Relaxed structures from a DFT study of interstitial B in Bi2Te3 (R-3m)

They can include metastable forms and reference structures, such as a clean host or a free molecule. Learned potentials proposed many of the starting structures, and made any amorphous part.

A periodic cell (BBi38Te57, charge -3), relaxed in r2SCAN+rVV10:
96
Lattice="-4.3949 10.1496 -10.4599 -15.3822 3.8061 0 -4.3949 12.687 10.4599" pbc="T T T"
Bi -17.65 12.984 -8.594
Bi -8.736 12.635 -8.489
Bi -13.156 12.613 -8.221
Te -4.402 7.735 -6.833
Te -6.477 11.354 -6.841
Te -8.725 15.116 -6.714
Te -10.834 11.347 -6.644
Te -13.068 15.23 -6.615
Te -17.418 15.302 -6.581
Te -15.261 11.389 -6.548
Te -8.814 17.516 -3.913
Te -13.196 17.735 -3.764
Te -10.995 6.375 -3.653
Te -6.494 6.429 -3.744
Te -17.508 10.131 -3.713
Te -13.123 10.092 -3.731
Te -8.648 10.165 -3.743
Te -4.292 10.183 -3.728
Te -10.969 13.844 -3.75
Te -15.32 13.93 -3.732
Te -6.548 13.949 -3.733
Te -17.57 17.825 -3.729
Bi -8.852 20.172 -2.245
Bi -8.801 5.175 -2.078
Bi -10.907 8.859 -2.057
Bi -10.99 16.439 -2.08
Bi -6.624 16.522 -2.058
Bi -13.236 20.307 -2.066
Bi -4.394 5.063 -2.005
Bi -15.333 8.862 -1.981
Bi -6.499 8.901 -2.002
Bi -13.145 12.635 -2.002
Bi -17.524 12.675 -2.008
Bi -8.765 12.653 -1.997
Bi -19.75 16.54 -2.008
Bi -15.384 16.492 -2.023
Bi -17.616 20.36 -1.991
Bi -13.235 5.058 -1.346
Te -9.647 22.35 -0.302
Te -2.12 3.721 -0.014
Te -6.548 3.811 0.013
Te -4.319 7.607 0.038
Te -17.566 15.22 0.024
Te -13.218 15.2 0
Te -8.788 15.257 -0.004
Te -11.124 18.895 -0.027
Te -15.444 19.031 -0.013
Te -19.814 19.081 0.009
Te -13.377 22.796 -0.032
Te -22.083 22.931 -0.023
Te -10.726 3.867 0.121
Te -8.682 7.669 0.053
Te -13.004 7.828 0.128
Te -15.338 11.41 0.076
Te -10.937 11.466 0.065
Te -6.555 11.466 0.05
Te -17.613 22.875 0.06
B -14.52 4.311 0.509
Bi -15.152 6.136 1.884
Bi -6.519 6.307 2.034
Bi -11.007 14.001 2.042
Bi -8.844 17.833 2.018
Bi -17.469 10.089 2.137
Bi -4.392 10.136 2.067
Bi -8.772 10.187 2.06
Bi -15.405 13.978 2.091
Bi -6.619 14.014 2.063
Bi -13.27 17.75 2.059
Bi -17.648 17.781 2.058
Bi -15.44 21.537 2.092
Bi -19.825 21.688 2.116
Bi -10.876 6.394 2.171
Bi -11.22 21.443 2.158
Bi -13.219 10.204 2.251
Te -6.567 8.852 3.77
Te -17.598 12.685 3.797
Te -8.816 12.758 3.779
Te -13.166 12.85 3.844
Te -19.826 16.506 3.782
Te -15.501 16.5 3.799
Te -11.049 16.581 3.755
Te -6.66 16.567 3.782
Te -17.696 20.284 3.785
Te -15.338 9.015 3.93
Te -10.919 8.954 3.862
Te -13.407 20.166 3.892
Te -6.707 11.388 6.57
Te -9.021 15.36 6.577
Te -15.403 11.525 6.742
Te -11.048 11.47 6.709
Te -13.301 15.32 6.718
Te -17.653 15.392 6.945
Te -19.678 18.93 6.939
Bi -6.738 14.015 8.238
Bi -11.059 14.038 8.403
Bi -15.431 14.014 8.499

A periodic cell (BBi38Te57, charge +2, atomic moments summing to 0.7 μB), relaxed in r2SCAN+rVV10:
96
Lattice="-4.3949 10.1496 -10.4599 -15.3822 3.8061 0 -4.3949 12.687 10.4599" pbc="T T T"
Bi -8.755 12.645 -8.389
Bi -17.584 12.692 -8.43
Bi -13.214 12.657 -8.399
Te -4.387 7.617 -6.707
Te -15.397 11.413 -6.694
Te -10.979 11.418 -6.692
Te -6.563 11.403 -6.69
Te -17.575 15.218 -6.703
Te -13.173 15.215 -6.715
Te -8.793 15.214 -6.712
Te -10.975 6.352 -3.773
Te -6.583 6.352 -3.784
Te -17.559 10.171 -3.76
Te -13.171 10.167 -3.771
Te -8.778 10.153 -3.778
Te -4.373 10.15 -3.764
Te -6.576 13.946 -3.78
Te -15.378 13.957 -3.777
Te -10.979 13.961 -3.777
Te -8.755 17.743 -3.776
Te -17.584 17.779 -3.8
Te -13.185 17.766 -3.767
Bi -8.788 5.077 -2.085
Bi -4.377 5.111 -2.085
Bi -10.975 8.884 -2.062
Bi -6.583 8.893 -2.067
Bi -13.182 12.692 -2.073
Bi -8.785 12.691 -2.071
Bi -15.438 16.516 -2.131
Bi -10.959 16.511 -2.074
Bi -6.563 16.476 -2.055
Bi -17.603 20.321 -2.055
Bi -13.171 5.085 -2.034
Bi -15.351 8.916 -2.029
Bi -17.572 12.697 -2.027
Bi -19.79 16.485 -2.047
Bi -8.657 20.244 -2.011
Bi -13.312 20.202 -1.922
Te -10.971 3.808 -0.006
Te -2.189 3.822 -0.009
Te -13.17 7.621 0
Te -8.781 7.614 -0.004
Te -4.385 7.618 0
Te -15.373 11.441 0.012
Te -10.987 11.428 -0.003
Te -6.581 11.427 -0.036
Te -8.789 15.23 -0.016
Te -17.555 15.252 0.008
Te -19.743 19.035 -0.005
Te -15.414 19.002 0.019
Te -10.985 19.038 -0.019
Te -21.956 22.836 -0.029
Te -17.551 22.847 -0.01
Te -13.173 22.852 -0.01
Te -6.58 3.841 0.053
Te -13.158 15.229 0.053
Bi -6.595 6.171 1.93
Bi -8.854 10.119 1.934
Bi -4.37 10.147 1.938
Bi -11.134 14.034 1.917
Bi -15.369 6.336 2.035
Bi -10.993 6.33 2.038
Bi -13.207 10.153 2.045
Bi -6.592 14.012 1.95
Bi -8.793 17.772 2.035
Bi -15.358 21.598 2.042
Bi -10.97 21.565 2.032
Bi -17.577 10.178 2.073
Bi -15.414 13.966 2.069
Bi -17.564 17.771 2.111
Bi -13.173 17.813 2.08
Bi -19.741 21.556 2.06
Te -10.982 8.884 3.738
Te -13.185 12.713 3.749
Te -10.984 16.497 3.744
Te -6.588 16.503 3.732
Te -15.383 8.877 3.764
Te -8.534 12.549 3.847
Te -17.604 12.7 3.762
Te -15.377 16.519 3.777
Te -17.562 20.315 3.767
Te -13.173 20.333 3.775
Te -6.599 9.196 3.852
Te -4.701 12.525 3.881
B -6.636 11.402 4.562
Te -15.367 11.427 6.685
Te -10.977 11.409 6.682
Te -17.542 15.232 6.692
Te -13.157 15.232 6.683
Te -8.772 15.257 6.682
Te -19.746 19.075 6.697
Te -6.618 11.414 6.84
Bi -10.955 13.898 8.358
Bi -15.346 13.975 8.412
Bi -6.561 14.113 8.453
Te -19.773 16.492 10.437

A periodic cell (BBi20Te30, charge +3), relaxed in r2SCAN+rVV10:
51
Lattice="-10.9873 3.8061 0 -2.1975 6.3435 -10.4599 -2.1975 -8.8809 -10.4599" pbc="T T T"
Bi -13.064 0.068 -18.959
Bi -8.712 0.032 -18.765
Te -10.994 -1.278 -17.157
Te -13.138 2.512 -17.167
Te -6.587 -1.26 -17.071
Te -8.778 2.514 -17.066
B -3.808 -4.737 -15.269
Te -4.237 -2.761 -14.458
Te -13.321 -2.322 -14.358
Te -8.745 -2.491 -14.253
Te -13.151 5.135 -14.268
Te -10.926 1.3 -14.244
Te -6.512 1.344 -14.245
Bi -13.143 7.692 -12.57
Bi -6.547 -3.835 -12.547
Bi -8.71 0.041 -12.518
Bi -10.951 3.834 -12.546
Bi -6.609 3.867 -12.549
Bi -10.794 -3.822 -12.371
Bi -13.049 0.024 -12.384
Bi -4.35 0.29 -12.353
Te -8.738 -5.034 -10.566
Te -4.374 -5.059 -10.465
Te -10.939 -1.261 -10.464
Te -6.53 -1.254 -10.46
Te -8.765 2.551 -10.462
Te -4.374 2.565 -10.502
Te -10.998 6.341 -10.482
Te -6.614 6.39 -10.468
Te -13.14 2.517 -10.439
Bi -2.151 1.049 -8.481
Bi -4.56 5.269 -8.458
Bi -2.137 -6.32 -8.422
Bi -4.371 -2.567 -8.378
Bi -10.938 1.243 -8.359
Bi -6.581 1.252 -8.41
Bi -8.834 5.046 -8.425
Bi -8.693 -2.47 -8.337
Te -2.226 3.787 -6.869
Te -4.388 -0.045 -6.66
Te -6.604 3.808 -6.689
Te -2.18 -3.856 -6.638
Te -8.766 -0.019 -6.597
Te -10.997 3.744 -6.638
Te -6.572 -1.243 -3.882
Te -2.178 -1.19 -3.822
Te -8.753 2.646 -3.836
Te -4.411 2.558 -3.818
Bi -6.676 1.236 -2.175
Bi -2.259 1.268 -2.022
Te -10.993 3.824 -0.034

A periodic cell (BBi20Te30, charge +1), relaxed in r2SCAN+rVV10:
51
Lattice="-10.9873 3.8061 0 -2.1975 6.3435 -10.4599 -2.1975 -8.8809 -10.4599" pbc="T T T"
Bi -13.263 -0.156 -18.863
Bi -8.876 0.039 -18.903
Te -11.04 -1.336 -17.124
Te -8.818 2.511 -17.097
Te -6.418 -1.432 -17.037
Te -13.492 2.324 -17.023
B -4.464 -2.552 -16.295
Te -8.803 -2.524 -14.284
Te -10.968 1.256 -14.273
Te -13.188 5.104 -14.251
Te -8.8 5.105 -14.261
Te -13.198 -2.463 -14.246
Te -6.561 1.313 -14.24
Te -4.417 -2.46 -14.046
Bi -11.054 -3.795 -12.577
Bi -6.743 -3.905 -12.517
Bi -8.783 0.037 -12.54
Bi -10.99 3.81 -12.501
Bi -6.614 3.834 -12.511
Bi -13.191 7.638 -12.53
Bi -13.083 0.019 -12.383
Bi -4.345 0.179 -12.379
Te -8.799 2.507 -10.461
Te -11.034 6.268 -10.489
Te -2.231 6.317 -10.468
Te -8.832 -5.115 -10.374
Te -4.426 -5.063 -10.44
Te -10.983 -1.292 -10.443
Te -6.641 -1.271 -10.356
Te -2.219 -1.224 -10.414
Te -4.428 2.528 -10.444
Te -6.622 6.353 -10.436
Bi -2.231 -6.328 -8.484
Bi -8.683 -2.466 -8.401
Bi -4.378 -2.541 -8.366
Bi -11.003 1.271 -8.383
Bi -6.592 1.278 -8.357
Bi -8.82 5.042 -8.397
Bi -4.446 5.025 -8.433
Bi -2.21 1.286 -8.287
Te -2.218 -3.867 -6.657
Te -8.83 -0.043 -6.629
Te -4.408 -0.026 -6.619
Te -11.032 3.77 -6.633
Te -6.647 3.781 -6.628
Te -2.291 4.064 -6.49
Te -2.194 -1.226 -3.801
Te -4.438 2.538 -3.794
Te -8.801 2.551 -3.814
Bi -6.652 1.235 -2.038
Bi -2.211 1.279 -2.031

A periodic cell (BBi20Te30, charge +1), relaxed in r2SCAN+rVV10:
51
Lattice="-10.9873 3.8061 0 -2.1975 6.3435 -10.4599 -2.1975 -8.8809 -10.4599" pbc="T T T"
Bi -8.854 -0.114 -18.936
Bi -13.165 0.044 -18.899
Te -11.019 -1.271 -17.135
Te -6.652 -1.306 -17.13
Te -13.209 2.507 -17.131
Te -13.163 -2.515 -14.307
Te -8.784 -2.465 -14.287
Te -4.368 -2.451 -14.304
Te -10.878 1.329 -14.27
Te -6.564 1.317 -14.273
Te -13.045 5.121 -14.189
Bi -6.61 -3.748 -12.561
Bi -13.179 0.094 -12.569
Bi -11.008 -3.769 -12.539
Bi -8.825 0.022 -12.547
Bi -4.3 0.018 -12.508
Bi -6.537 3.764 -12.499
Bi -10.848 3.872 -12.494
Bi -13.121 7.64 -12.452
Te -13.039 2.591 -10.697
Te -2.205 -8.829 -10.475
Te -8.781 -5.052 -10.503
Te -11.029 -1.214 -10.472
Te -6.564 6.315 -10.465
Te -8.734 2.491 -10.376
Te -4.327 2.52 -10.418
Te -10.951 6.354 -10.446
Te -4.463 -4.768 -10.27
Te -6.367 -1.453 -10.211
B -5.269 -3.053 -8.948
Bi -8.896 -2.531 -8.494
Bi -2.247 -6.341 -8.376
Bi -8.772 5.056 -8.394
Bi -4.393 5.079 -8.423
Bi -10.859 1.214 -8.267
Bi -6.529 1.279 -8.328
Bi -2.156 1.383 -8.231
Bi -3.366 -1.944 -7.997
Te -6.447 -3.729 -7.109
Te -8.717 -0.073 -6.61
Te -10.93 3.777 -6.576
Te -6.596 3.8 -6.641
Te -2.151 3.876 -6.629
Te -2.046 -4.075 -6.385
Te -4.439 0.331 -6.32
Te -6.44 -1.231 -3.823
Te -2.142 -1.198 -3.773
Te -8.738 2.581 -3.79
Te -4.353 2.658 -3.805
Bi -6.568 1.272 -2.072
Bi -2.184 1.299 -2.119

A periodic cell (BBi20Te30, charge -3), relaxed in r2SCAN+rVV10:
51
Lattice="-10.9873 3.8061 0 -2.1975 6.3435 -10.4599 -2.1975 -8.8809 -10.4599" pbc="T T T"
Te -4.385 -2.485 -20.841
Bi -13.152 0.047 -18.804
Bi -8.779 -0.042 -18.849
Te -8.895 2.377 -17.133
Te -10.992 -1.276 -17.034
Te -6.616 -1.289 -17.047
Te -13.208 2.595 -17.03
Te -4.387 -2.427 -14.272
Te -13.143 -2.478 -14.181
Te -8.781 -2.455 -14.227
Te -10.962 1.45 -14.197
Te -6.669 1.449 -14.24
Te -13.122 5.207 -14.213
B -8.849 5.128 -13.26
Bi -10.967 -3.798 -12.456
Bi -6.604 -3.807 -12.501
Bi -13.158 0.137 -12.466
Bi -8.792 0.099 -12.518
Bi -4.407 0.077 -12.536
Bi -13.22 7.668 -12.476
Bi -10.776 4.017 -12.404
Bi -6.878 4.035 -12.406
Te -6.619 -1.223 -10.456
Te -4.407 -5.053 -10.419
Te -8.748 -5.026 -10.434
Te -2.37 -1.292 -10.431
Te -11.033 -1.211 -10.442
Te -4.347 2.574 -10.362
Te -10.869 6.569 -10.374
Te -8.835 2.531 -10.319
Te -6.552 6.325 -10.349
Bi -8.816 -2.593 -8.442
Bi -4.42 -2.535 -8.445
Bi -6.582 1.289 -8.385
Bi -2.134 1.33 -8.433
Bi -2.209 -6.304 -8.324
Bi -11.046 1.296 -8.329
Bi -8.789 5.089 -8.284
Bi -4.378 5.051 -8.344
Te -4.236 0.084 -6.732
Te -2.293 -3.8 -6.595
Te -8.832 0.005 -6.642
Te -11.011 3.792 -6.567
Te -6.584 3.763 -6.56
Te -2.141 3.769 -6.611
Te -6.487 -1.339 -4.954
Te -4.34 2.577 -3.792
Te -2.248 -1.192 -3.725
Te -8.747 2.567 -3.737
Bi -6.589 1.066 -2.013
Bi -2.187 1.306 -2.029

A periodic cell (BBi20Te30, charge +2, atomic moments summing to 0.6 μB), relaxed in r2SCAN+rVV10:
51
Lattice="-10.9873 3.8061 0 -2.1975 6.3435 -10.4599 -2.1975 -8.8809 -10.4599" pbc="T T T"
Bi -13.205 -0.036 -18.905
Bi -8.818 -0.033 -18.927
Bi -4.429 -0.028 -17.866
Te -11.03 -1.311 -17.196
Te -6.887 -1.497 -17.018
Te -12.972 2.33 -16.951
Te -13.164 -2.485 -14.333
Te -4.387 -2.48 -14.3
Te -13.192 5.121 -14.293
Te -8.803 -2.55 -14.227
Te -10.907 1.309 -14.248
Te -6.616 1.27 -14.228
Bi -13.236 7.604 -12.654
Bi -11.031 -3.858 -12.592
Bi -6.621 -3.809 -12.605
Bi -13.17 0.057 -12.605
Bi -8.767 0.017 -12.524
Bi -4.399 0.001 -12.476
Bi -10.983 3.832 -12.508
Bi -6.633 3.835 -12.541
Te -8.792 -5.079 -10.482
Te -6.587 -1.322 -10.462
Te -13.187 2.537 -10.486
Te -8.834 2.515 -10.496
Te -4.409 2.545 -10.512
Te -11.047 6.394 -10.521
Te -6.611 6.353 -10.526
Te -2.268 -8.591 -10.399
Te -4.125 -5.226 -10.389
Te -11.285 -1.436 -10.345
B -2.235 -6.379 -9.832
Bi -6.636 1.231 -8.46
Bi -2.232 1.272 -8.458
Bi -8.821 5.079 -8.495
Bi -8.783 -2.597 -8.409
Bi -4.384 -2.5 -8.387
Bi -11.004 1.317 -8.357
Bi -4.474 5.003 -8.437
Te -6.595 -3.858 -6.7
Te -8.82 -0.042 -6.683
Te -4.456 -0.015 -6.694
Te -11.005 3.824 -6.697
Te -6.677 3.759 -6.74
Te -2.253 3.763 -6.696
Te -2.227 -3.526 -6.434
Te -2.244 -1.205 -3.891
Te -8.797 2.56 -3.877
Te -4.429 2.589 -3.893
Te -6.606 -1.234 -3.838
Bi -2.254 1.293 -2.198
Bi -6.621 1.272 -2.099

A periodic cell (BBi20Te30, charge +1), relaxed in r2SCAN+rVV10:
51
Lattice="-10.9873 3.8061 0 -2.1975 6.3435 -10.4599 -2.1975 -8.8809 -10.4599" pbc="T T T"
Bi -8.78 0.001 -18.971
Bi -13.182 -0.008 -18.941
Te -6.66 -1.376 -17.231
Te -10.952 -1.232 -17.195
Te -13.222 2.486 -17.184
Te -8.782 -2.503 -14.325
Te -4.365 -2.508 -14.344
Te -13.168 -2.426 -14.328
Te -10.926 1.303 -14.319
Te -13.116 5.073 -14.308
Te -6.604 1.206 -14.202
Te -8.664 5.063 -14.239
Bi -11.002 -3.82 -12.659
Bi -6.59 -3.819 -12.597
Bi -13.181 0.027 -12.601
Bi -4.388 -0.018 -12.602
Bi -10.928 3.816 -12.577
Bi -8.814 -0.04 -12.524
Bi -6.518 3.811 -12.532
Bi -13.148 7.59 -12.514
Te -8.813 -5.057 -10.566
Te -4.382 -5.086 -10.577
Te -6.566 6.33 -10.562
Te -6.569 -1.298 -10.52
Te -4.343 2.469 -10.511
Te -10.943 6.336 -10.512
Te -11.048 -0.945 -10.287
Te -9.082 2.329 -10.251
Te -12.859 2.383 -10.303
B -11.004 1.227 -9.534
Bi -2.269 -6.456 -8.485
Bi -8.795 -2.578 -8.479
Bi -4.389 -2.582 -8.492
Bi -4.41 5.003 -8.488
Bi -6.551 1.19 -8.443
Bi -2.133 1.29 -8.429
Bi -8.763 5.124 -8.407
Bi -11.026 1.222 -7.087
Te -6.611 -3.864 -6.772
Te -4.332 -0.082 -6.724
Te -6.59 3.739 -6.712
Te -2.224 3.792 -6.723
Te -2.58 -4.153 -6.634
Te -8.464 -0.27 -6.568
Te -10.941 4.212 -6.532
Te -8.759 2.589 -3.868
Te -4.365 2.553 -3.879
Te -2.173 -1.308 -3.818
Bi -6.546 1.275 -2.085
Bi -2.187 1.284 -2.117
Te -10.972 3.759 -0.106

A periodic cell (BBi20Te30, charge +3), relaxed in HSE06:
51
Lattice="-10.9873 3.8061 0 -2.1975 6.3435 -10.4599 -2.1975 -8.8809 -10.4599" pbc="T T T"
Te -4.396 -2.522 -20.877
Bi -13.133 -0.048 -18.849
Bi -8.761 0.029 -18.826
Te -13.219 2.458 -17.168
Te -10.962 -1.285 -17.108
Te -6.593 -1.332 -17.126
Te -13.13 -2.451 -14.267
Te -8.776 -2.496 -14.295
Te -4.372 -2.473 -14.254
Te -10.969 1.313 -14.281
Te -13.164 5.093 -14.311
Te -8.769 5.114 -14.256
Te -6.616 1.28 -14.248
Bi -8.831 -0.031 -12.575
Bi -11.042 3.826 -12.617
Bi -10.948 -3.786 -12.527
Bi -6.601 -3.761 -12.544
Bi -4.425 -0.011 -12.494
Bi -13.17 0.076 -12.529
Bi -6.717 3.721 -12.542
Bi -13.045 7.479 -12.541
Te -8.782 -5.087 -10.472
Te -4.414 -5.064 -10.489
Te -11.008 -1.295 -10.462
Te -6.59 -1.26 -10.459
Te -13.186 2.543 -10.495
Te -4.385 2.563 -10.466
Te -10.973 6.334 -10.491
Te -8.819 2.522 -10.383
Te -6.588 6.338 -10.4
Bi -2.199 -6.619 -8.561
Bi -6.759 1.349 -8.591
Bi -4.459 -2.533 -8.478
Bi -2.198 1.322 -8.515
Bi -8.587 5.235 -8.498
Bi -8.814 -2.569 -8.404
Bi -11.046 1.161 -8.447
Bi -4.379 5.015 -8.344
Te -6.613 -3.814 -6.677
Te -8.814 -0.029 -6.733
Te -2.189 3.739 -6.671
Te -6.637 3.772 -6.72
Te -4.134 -0.2 -6.592
Te -11.299 3.599 -6.597
Te -2.27 -3.484 -6.479
B -2.225 -1.293 -5.879
Te -8.752 2.57 -3.782
Te -4.361 2.631 -3.817
Te -2.19 -1.236 -3.603
Bi -6.547 1.324 -2.069
Bi -2.143 1.533 -2.076

A periodic cell (BBi20Te30, charge +2, net moment 1 μB), relaxed in HSE06:
51
Lattice="-10.9873 3.8061 0 -2.1975 6.3435 -10.4599 -2.1975 -8.8809 -10.4599" pbc="T T T"
Bi -13.172 -0.006 -18.904
Bi -8.758 0.022 -18.859
Te -10.987 -1.276 -17.158
Te -6.588 -1.317 -17.151
Te -13.212 2.477 -17.179
Te -13.147 -2.474 -14.277
Te -8.788 -2.511 -14.298
Te -4.373 -2.491 -14.283
Te -10.969 1.294 -14.296
Te -6.612 1.268 -14.28
Te -13.162 5.125 -14.292
Bi -6.599 -3.769 -12.568
Bi -8.828 -0.05 -12.576
Bi -13.17 0.064 -12.565
Bi -6.697 3.714 -12.592
Bi -11.053 3.835 -12.643
Bi -10.972 -3.804 -12.537
Bi -4.4 0.003 -12.533
Bi -13.048 7.602 -12.483
Te -2.211 -8.843 -10.475
Te -8.78 -5.098 -10.509
Te -4.405 -5.09 -10.515
Te -11.006 -1.32 -10.519
Te -6.588 -1.261 -10.486
Te -13.188 2.528 -10.522
Te -4.389 2.547 -10.496
Te -10.977 6.328 -10.516
Te -8.792 2.51 -10.406
Te -6.611 6.328 -10.417
Bi -6.748 1.349 -8.599
Bi -2.202 1.312 -8.55
Bi -4.443 -2.582 -8.509
Bi -11.047 1.13 -8.479
Bi -8.597 5.231 -8.512
Bi -2.195 -6.44 -8.418
Bi -8.81 -2.57 -8.446
Bi -4.35 5.048 -8.411
Te -8.824 -0.047 -6.755
Te -6.618 -3.822 -6.708
Te -2.194 3.747 -6.721
Te -6.615 3.789 -6.749
Te -4.146 -0.201 -6.635
Te -11.299 3.579 -6.637
Te -2.272 -3.505 -6.531
B -2.236 -1.293 -5.907
Te -6.574 -1.253 -3.835
Te -8.74 2.55 -3.828
Te -4.352 2.612 -3.817
Te -2.194 -1.219 -3.667
Bi -6.556 1.318 -2.117
Bi -2.112 1.497 -2.041

A periodic cell (BBi20Te30, charge +1), relaxed in HSE06:
51
Lattice="-10.9873 3.8061 0 -2.1975 6.3435 -10.4599 -2.1975 -8.8809 -10.4599" pbc="T T T"
Bi -8.784 -0.052 -18.953
Bi -13.189 -0.04 -18.941
Bi -4.432 -0.036 -17.545
Te -11.007 -1.329 -17.277
Te -6.976 -1.613 -17.116
Te -12.859 2.269 -17.056
Te -13.123 -2.505 -14.284
Te -4.325 -2.543 -14.275
Te -13.159 5.131 -14.304
Te -8.791 -2.592 -14.176
Te -6.572 1.233 -14.232
Te -10.877 1.268 -14.225
Bi -13.199 7.585 -12.662
Bi -6.598 -3.819 -12.608
Bi -13.123 0.011 -12.575
Bi -6.585 3.831 -12.571
Bi -11.005 -3.843 -12.522
Bi -8.723 0.02 -12.541
Bi -4.359 -0.022 -12.51
Bi -10.941 3.816 -12.544
Te -8.763 2.529 -10.567
Te -4.383 2.486 -10.568
Te -6.58 6.327 -10.578
Te -11.004 6.353 -10.568
Te -8.768 -5.105 -10.52
Te -6.538 -1.333 -10.517
Te -13.141 2.534 -10.516
Te -2.257 -8.546 -10.284
Te -4.057 -5.244 -10.294
Te -11.285 -1.48 -10.249
B -2.207 -6.386 -9.517
Bi -6.603 1.193 -8.486
Bi -2.194 1.26 -8.484
Bi -4.462 4.965 -8.483
Bi -8.782 5.067 -8.51
Bi -8.75 -2.619 -8.449
Bi -4.323 -2.518 -8.426
Bi -10.965 1.316 -8.413
Te -6.543 -3.889 -6.76
Te -6.658 3.701 -6.807
Te -10.96 3.835 -6.764
Te -2.232 3.752 -6.752
Te -8.792 -0.067 -6.743
Te -4.415 -0.014 -6.744
Te -2.145 -3.393 -6.549
Te -4.359 2.564 -3.858
Te -6.561 -1.248 -3.85
Te -2.18 -1.169 -3.843
Te -8.784 2.572 -3.833
Bi -6.589 1.259 -2.133
Bi -2.195 1.283 -2.143

A periodic cell (BBi20Te30, net moment 1 μB), relaxed in HSE06:
51
Lattice="-10.9873 3.8061 0 -2.1975 6.3435 -10.4599 -2.1975 -8.8809 -10.4599" pbc="T T T"
Te -4.38 -2.51 -20.838
Bi -8.789 -0.054 -18.847
Bi -13.168 0.068 -18.751
Te -10.984 -1.273 -17.055
Te -6.606 -1.275 -17.074
Te -13.206 2.584 -17.064
Te -13.151 -2.463 -14.179
Te -8.781 -2.475 -14.193
Te -4.4 -2.45 -14.213
Te -10.94 1.442 -14.195
Te -6.631 1.419 -14.216
Te -13.128 5.191 -14.197
B -8.668 5.223 -13.282
Bi -10.978 -3.791 -12.452
Bi -6.608 -3.776 -12.473
Bi -13.178 0.088 -12.496
Bi -8.788 0.062 -12.506
Bi -4.42 0.096 -12.526
Bi -10.851 3.977 -12.483
Bi -13.218 7.685 -12.473
Bi -6.744 3.936 -12.388
Te -6.602 -1.224 -10.45
Te -2.227 -1.177 -10.489
Te -8.79 -5.02 -10.365
Te -4.381 -5.043 -10.438
Te -11.012 -1.223 -10.438
Te -8.81 2.567 -10.379
Te -6.552 6.335 -10.361
Te -4.371 2.553 -10.349
Te -10.979 6.434 -10.339
Bi -8.824 -2.559 -8.464
Bi -4.393 -2.558 -8.47
Bi -2.207 -6.333 -8.356
Bi -11.072 1.323 -8.391
Bi -6.63 1.313 -8.404
Bi -2.132 1.337 -8.418
Bi -8.785 5.077 -8.281
Bi -4.364 5.065 -8.317
Te -6.609 -3.905 -6.753
Te -2.254 -3.801 -6.66
Te -4.382 -0.011 -6.694
Te -8.925 0.068 -6.728
Te -11.001 3.791 -6.606
Te -6.593 3.774 -6.606
Te -2.179 3.768 -6.607
Te -6.588 -1.288 -4.878
Te -2.225 -1.192 -3.706
Te -8.742 2.542 -3.681
Te -4.396 2.547 -3.681
Bi -2.177 1.298 -2.011
Bi -6.572 1.137 -1.937

A periodic cell (BBi20Te30, charge -1), relaxed in HSE06:
51
Lattice="-10.9873 3.8061 0 -2.1975 6.3435 -10.4599 -2.1975 -8.8809 -10.4599" pbc="T T T"
Te -4.382 -2.51 -20.831
Bi -8.804 -0.037 -18.873
Bi -13.171 0.063 -18.75
Te -10.976 -1.264 -17.053
Te -6.617 -1.268 -17.088
Te -13.208 2.59 -17.059
Te -13.161 -2.465 -14.175
Te -8.789 -2.472 -14.199
Te -4.415 -2.442 -14.231
Te -10.934 1.474 -14.214
Te -6.648 1.451 -14.215
Te -13.133 5.205 -14.213
B -8.63 5.242 -13.293
Bi -10.987 -3.786 -12.454
Bi -6.616 -3.786 -12.481
Bi -13.17 0.118 -12.499
Bi -8.784 0.09 -12.524
Bi -4.417 0.096 -12.54
Bi -10.79 4.021 -12.52
Bi -13.232 7.675 -12.464
Bi -6.779 3.97 -12.348
Te -4.376 -5.044 -10.455
Te -11.027 -1.21 -10.455
Te -6.61 -1.212 -10.457
Te -2.236 -1.173 -10.524
Te -8.802 -5.015 -10.372
Te -8.82 2.565 -10.368
Te -4.342 2.534 -10.306
Te -6.543 6.32 -10.332
Te -10.974 6.427 -10.304
Bi -8.821 -2.569 -8.481
Bi -4.386 -2.542 -8.493
Bi -2.21 -6.328 -8.354
Bi -11.062 1.309 -8.353
Bi -6.641 1.305 -8.392
Bi -2.134 1.322 -8.417
Bi -4.372 5.049 -8.32
Bi -8.786 5.07 -8.253
Te -6.612 -3.915 -6.791
Te -2.27 -3.798 -6.652
Te -4.388 -0.028 -6.676
Te -8.922 0.056 -6.725
Te -2.16 3.747 -6.598
Te -10.988 3.786 -6.566
Te -6.586 3.764 -6.582
Te -6.502 -1.349 -4.912
Te -2.225 -1.204 -3.693
Te -8.751 2.529 -3.673
Te -4.404 2.539 -3.68
Bi -2.189 1.293 -2.008
Bi -6.612 1.103 -1.942

A periodic cell (BBi20Te30, charge -2, net moment 1 μB), relaxed in HSE06:
51
Lattice="-10.9873 3.8061 0 -2.1975 6.3435 -10.4599 -2.1975 -8.8809 -10.4599" pbc="T T T"
Bi -8.792 0.236 -18.986
Bi -13.198 0.015 -18.917
Te -6.647 -1.219 -17.257
Te -11.012 -1.24 -17.223
Te -13.152 2.518 -17.24
Te -8.81 2.576 -16
Te -8.801 -2.455 -14.342
Te -4.378 -2.469 -14.343
Te -13.227 -2.449 -14.325
Te -13.1 5.113 -14.285
Te -6.461 1.249 -14.2
Te -11.082 1.282 -14.208
Bi -6.591 -3.769 -12.661
Bi -11.01 -3.734 -12.595
Bi -4.309 0.008 -12.551
Bi -13.173 7.637 -12.589
Bi -13.229 -0.007 -12.537
Bi -8.777 0.012 -12.54
Bi -10.987 3.845 -12.458
Bi -6.567 3.888 -12.475
Te -4.457 -5.187 -10.605
Te -8.835 -5.016 -10.602
Te -11.04 -1.243 -10.604
Te -6.564 -1.233 -10.59
Te -8.767 2.527 -10.477
Te -4.353 2.527 -10.481
Te -6.607 6.325 -10.542
Te -10.992 6.36 -10.493
Te -13.054 2.546 -10.447
Bi -2.159 -6.353 -8.463
Bi -8.546 -2.694 -8.548
Bi -4.64 -2.717 -8.478
Bi -2.224 1.175 -8.453
Bi -4.405 5.114 -8.473
Bi -10.971 1.214 -8.392
Bi -6.596 1.219 -8.407
Bi -8.774 5.108 -8.448
B -6.634 -3.862 -7.658
Te -2.227 3.79 -6.767
Te -2.262 -3.893 -6.737
Te -4.443 -0.155 -6.741
Te -8.717 -0.137 -6.706
Te -10.98 3.738 -6.698
Te -6.598 3.784 -6.733
Te -2.173 -1.286 -3.878
Te -8.767 2.589 -3.852
Te -4.403 2.584 -3.877
Te -6.543 -1.129 -3.757
Bi -2.223 1.262 -2.158
Bi -6.594 1.322 -2.092
Te -11.005 3.815 -0.1
